CsRbK2Zn2O4 (Amm2)

CsRbK2Zn2O4 was built from RbKCdO2 (I4mm) by replacing Cd by Zn, then replacing 50% of the Rb by Cs in an ordered pattern.

Method
We optimised the atoms and lattice with plane-wave r2SCAN in our DFT code, keeping the symmetry. We then ran the hybrid HSE06 (our DFT code) on the result. For comparison we relaxed it with PBEsol (our DFT code).

Computing times, on virtual CPUs of a shared AMD EPYC server
Method | k-points | One run
r2SCAN (our DFT code) | 5×4×5 | 78 s on 1 CPU
PBEsol (our DFT code) | 5×4×5 | 42 s on 1 CPU
r2SCAN+D3(BJ) (our DFT code) | 5×4×5 | 39 s on 1 CPU
rMS-RPBEl (VASP) | 5×4×5 | not given
HSE06 (our DFT code) | 3×3×3 | 56 s on 1 CPU
DSH+SOC (our DFT code) | 3×3×3 | 4.3 min on 4 CPUs
One run is the wall time to compute the 10-atom cell from scratch, at fixed geometry with those k-points, plus any analysis of its bands, orbitals and charges, which differs between methods. One run of DSH+SOC (our DFT code) leaves out the run for its permittivity.

Structure
data_CsRbK2Zn2O4
_symmetry_space_group_name_H-M 'Amm2'
_symmetry_Int_Tables_number 38
_cell_length_a 5.784
_cell_length_b 5.806
_cell_length_c 13.541
_cell_angle_alpha 90
_cell_angle_beta 90
_cell_angle_gamma 90
loop_
_atom_site_label
_atom_site_fract_x
_atom_site_fract_y
_atom_site_fract_z
O1 0.5 0 0.0477
O2 0 0 0.5363
O3 0.5 0 0.3052
O4 0 0 0.7931
K1 0 0 0.3332
K2 0.5 0 0.8356
Cs1 0 0 0.0017
Rb1 0.5 0 0.5083
Zn1 0.5 0 0.1763
Zn2 0 0 0.6647

Properties
Method | Band gap (eV) | Formation energy (eV/atom) | Volume per atom (Å³) | Mean static permittivity
r2SCAN | 2.30 | −1.396 | 22.74 | 8.3
HSE06 | 3.24 | n/a | n/a | n/a
PBEsol | 1.86 | −1.290 | 22.31 | 9.3

In r2SCAN the gap is direct in this ordered cell; the valence edge is mainly O p. The hybrid DSH+SOC in our DFT code disagrees on the band gap, giving 5.13 eV. rMS-RPBEl in the program VASP disagrees on the volume per atom, giving 25.33 Å³.

Stability
At 0 K, r2SCAN finds no imaginary vibration at the zone centre. Its r2SCAN energy of mixing from RbKZnO2 and CsKZnO2 in the I4mm structure is +3 meV/atom.